Crystal record: Hf4PtCu (P4/mmm)

This crystal was derived from Hf4PdCu (P4/mmm) by replacing Pd by Pt.

Method
r2SCAN: meta-GGA DFT (our DFT code), gave the structure
HSE06: hybrid DFT (our DFT code), relaxed for itself

Computing times, on virtual CPUs of a shared AMD EPYC server
Method | k-points | One run
r2SCAN (our DFT code) | 13×13×4 | 62 s on 1 CPU
LAK (VASP) | 13×13×4 | not given
TM (VASP) | 13×13×4 | not given
HSE06 (our DFT code) | 11×11×3 | 81 s on 8 CPUs
One run is the wall time to compute the 6-atom cell from scratch, at fixed geometry with those k-points, plus any analysis of its bands, orbitals and charges, which differs between methods.

The plasma energy is the unscreened one, from the bands' slopes on the Fermi surface, which was sampled on a fine grid of its own, and not on the k-mesh. It is not the plasmon's energy, which is shifted by transitions between bands. Among metals that have been measured, Drude fits to optical data mostly come within 10% of such values for simple and noble metals. They are up to about 40% lower for transition metals and their compounds, and lower still for strongly correlated ones. The mean over directions is a root mean square, and can be far from the value in any one direction: here the values in the basal plane and along c differ by a factor of up to 1.6. Spin-orbit coupling can matter with Hf and Pt: in tests on metals with 5d elements, it lowered the plasma energy by 5% typically and 17% at most. The resistivity is only the part that phonons cause in a perfect, ordered crystal, by the Boltzmann equation with harmonic phonons and no thermal expansion. In tests, half of 74 compounds measured 1.1 to 2 times r2SCAN's value, or 1.2 to 2.1 times PBEsol's, in part from their defects. A quarter measured more, carbides often several times as much, and a few about a third less than was computed. Spin-orbit coupling is left out, and can matter with Hf or Pt: in tests with Ta, W, Re, Ir and Pt, leaving it out put the resistivity 4 to 36% low. The mean over directions is the inverse of the mean conductivity, and is near a polycrystal's value. HSE06 tends to make a metal's bands too wide and its moments too large, so a GGA is often nearer to measurement.

Structure
The crystal is tetragonal (P4/mmm). Its primitive cell in extended XYZ format, in Å:
6
Lattice="3.2457 0 0 0 3.2457 0 0 0 10.8057" pbc="T T T"
Cu 1.623 1.623 5.403
Pt 0 0 0
Hf 0 0 3.722
Hf 0 0 7.083
Hf 1.623 1.623 1.7
Hf 1.623 1.623 9.105

Stability
At 0 K, r2SCAN finds no imaginary vibration in a supercell of 192 atoms.

Properties
Property | Method and value
Formation energy (eV/atom) | r2SCAN gives −0.464, HSE06 gives −0.470
Volume per atom (Å³) | r2SCAN gives 18.97, HSE06 gives 19.27
Resistivity from phonons at 300 K (mean over directions), in μΩ cm | r2SCAN gives 38.8
Drude plasma energy (mean over directions), in eV | r2SCAN gives 3.64

It has no band gap in r2SCAN. It has none in HSE06 either.